Zn6SnSe7 (I4/mmm)

Zn6SnSe7 was derived from Pb6SnSe7 (I4/mmm; itself made from PbSe by substitution) by replacing Pb by Zn.

Structure relaxed by PBE in a DFT program. Relaxed separately: the machine-learned potential PET-OMat-S.

Computing times, on virtual CPUs of a shared Intel Xeon (Granite Rapids) server
Method | k-points | One run
PBE | 9×9×9 | 4.3 min on 2 CPUs
PET-OMat-S | n/a | under 1 s on 1 CPU
One run is the wall time to compute the 14-atom cell from scratch, at fixed geometry with those k-points, plus any analysis of its bands, orbitals and charges, which differs between methods.

A machine-learned potential finds that this structure, once disturbed, distorts and gains at least 260 meV per atom. The density of states is a broadened average over interpolated bands, and can be 20% or more from the value at the Fermi level itself.

Method | Formation energy (eV/atom) | Volume per atom (Å³) | Density of states within 0.4 eV of E_F (states/eV per atom)
PBE | −0.385 | 20.60 | 0.16
PET-OMat-S | −0.379 | 20.67 | n/a

It has no band gap in PBE, and the states at the Fermi level are mainly Se p and Zn s.

At 0 K, PET-OMat-S finds it unstable, with imaginary vibration at the zone centre (down to 76i cm⁻¹).

Tetragonal, I4/mmm (No. 139), with a = 3.879 Å, c = 38.334 Å
Se 4e (0, 0, 0.2146), 4e (0, 0, 0.3554), 4e (0, 0, 0.0748), 2b (0, 0, 1/2)
Sn 2a (0, 0, 0)
Zn 4e (0, 0, 0.1467), 4e (0, 0, 0.2841), 4e (0, 0, 0.4217)